Relaxed structures: Ni3S2

Films of Ni3S2 were cut with (0001) or (10-11) faces. Each has the bulk's composition, and bare surfaces. The in-plane lattice was held at the bulk's, and all atoms relaxed.

Ni3S2 (R32), relaxed in revPBE (SIESTA):
{"group": "R32", "cell": {"a": 5.782, "c": 7.207}, "sites": [["Ni", "9e", 0, 0.7445, 0.5], ["S", "6c", 0, 0, 0.254]]}

The (0001) surface of Ni3S2 (R32), 9.3 Å film, relaxed in revPBE (SIESTA):
20
Lattice="5.7818 0 0 -2.8909 5.0072 0 0 0 21.2139" pbc="T T F"
S 0 3.338 6.272
Ni 2.219 0.279 7.057
Ni 4.43 1.782 7.057
Ni 2.023 2.945 7.057
S 0 0 7.587
S 2.891 1.669 8.696
Ni -0.729 1.279 9.408
Ni 2.148 3.737 9.408
Ni -1.419 4.999 9.408
S 0 3.338 10.049
S 0 0 11.165
Ni -0.729 2.06 11.806
Ni 1.472 3.346 11.806
Ni -0.743 4.609 11.806
S 2.891 1.669 12.518
S 0 3.338 13.626
Ni 2.023 0.393 14.157
Ni 4.43 1.556 14.157
Ni 2.219 3.059 14.157
S 0 0 14.942

The (10-11) surface of Ni3S2 (R32), 12.0 Å film, relaxed in PBEsol (VASP):
15
Lattice="4.0051 0.0005 0 -0.0384 4.0049 0 0 0 23.0614" pbc="T T F"
S 1.037 2.918 6.49
Ni 1.889 0.918 6.618
Ni 3.038 2.987 7.484
S 3.035 0.986 8.507
Ni 0.995 2.014 8.579
Ni 2.065 0.955 10.503
S 1.054 2.972 10.551
Ni 3.074 2.988 11.531
S 3.078 0.967 12.51
Ni 1.051 1.959 12.558
Ni 2.121 0.899 14.483
S 1.073 2.929 14.555
Ni 3.074 2.951 15.578
Ni 1.016 1.782 16.443
S 3.024 0.95 16.571

The (10-11) surface of Ni3S2 (R32), 12.0 Å film, relaxed in revPBE (SIESTA):
15
Lattice="4.1126 -0.0043 0 -0.0442 4.1124 0 0 0 23.0614" pbc="T T F"
S 1.061 2.984 6.343
Ni 1.932 0.932 6.509
Ni 3.117 3.067 7.379
S 3.115 1.015 8.429
Ni 1.018 2.076 8.503
Ni 2.119 0.981 10.474
S 1.082 3.049 10.529
Ni 3.155 3.066 11.531
S 3.158 0.993 12.533
Ni 1.08 2.009 12.587
Ni 2.186 0.92 14.559
S 1.105 3.007 14.633
Ni 3.156 3.028 15.682
Ni 1.033 1.823 16.552
S 3.093 0.971 16.718
